Relaxed structures: InP

A uniaxial stress strained InP along [111]. Positive strain is tensile. The atoms and the rest of the lattice relaxed, so that the only stress is the imposed one.

InP (F-43m), -2.4% uniaxial strain along [111], relaxed in PBEsol (Quantum ESPRESSO):
{"group": "R3m", "cell": {"a": 4.183, "c": 9.942}, "sites": [["In", "3a", 0, 0, 0.9982], ["P", "3a", 0, 0, 0.2518]]}

InP (F-43m), -2.4% uniaxial strain along [111], relaxed in PBE (VASP):
{"group": "R3m", "cell": {"a": 4.236, "c": 10.073}, "sites": [["In", "3a", 0, 0, 0.0017], ["P", "3a", 0, 0, 0.7483]]}

InP (F-43m), -1.2% uniaxial strain along [111], relaxed in PBEsol (Quantum ESPRESSO):
{"group": "R3m", "cell": {"a": 4.17, "c": 10.064}, "sites": [["In", "3a", 0, 0, 0.0009], ["P", "3a", 0, 0, 0.7491]]}

InP (F-43m), -1.2% uniaxial strain along [111], relaxed in PBE (VASP):
{"group": "R3m", "cell": {"a": 4.225, "c": 10.197}, "sites": [["In", "3a", 0, 0, 0.0008], ["P", "3a", 0, 0, 0.7492]]}

InP (F-43m), +1.2% uniaxial strain along [111], relaxed in PBEsol (Quantum ESPRESSO):
{"group": "R3m", "cell": {"a": 4.147, "c": 10.309}, "sites": [["In", "3a", 0, 0, 0.9992], ["P", "3a", 0, 0, 0.7508]]}

InP (F-43m), +1.2% uniaxial strain along [111], relaxed in PBE (VASP):
{"group": "R3m", "cell": {"a": 4.203, "c": 10.445}, "sites": [["In", "3a", 0, 0, 0.9993], ["P", "3a", 0, 0, 0.7507]]}

InP (F-43m), +2.4% uniaxial strain along [111], relaxed in PBEsol (Quantum ESPRESSO):
{"group": "R3m", "cell": {"a": 4.136, "c": 10.431}, "sites": [["In", "3a", 0, 0, 0.9985], ["P", "3a", 0, 0, 0.7515]]}

InP (F-43m), +2.4% uniaxial strain along [111], relaxed in PBE (VASP):
{"group": "R3m", "cell": {"a": 4.193, "c": 10.568}, "sites": [["In", "3a", 0, 0, 0.9986], ["P", "3a", 0, 0, 0.7514]]}

InP (F-43m), +2.4% uniaxial strain along [111], other dimensions held, relaxed in PBEsol (Quantum ESPRESSO):
{"group": "R3m", "cell": {"a": 4.159, "c": 10.431}, "sites": [["In", "3a", 0, 0, 0.9988], ["P", "3a", 0, 0, 0.7512]]}

InP (F-43m), +2.4% uniaxial strain along [111], other dimensions held, relaxed in PBE (VASP):
{"group": "R3m", "cell": {"a": 4.213, "c": 10.568}, "sites": [["In", "3a", 0, 0, 0.0011], ["P", "3a", 0, 0, 0.2489]]}
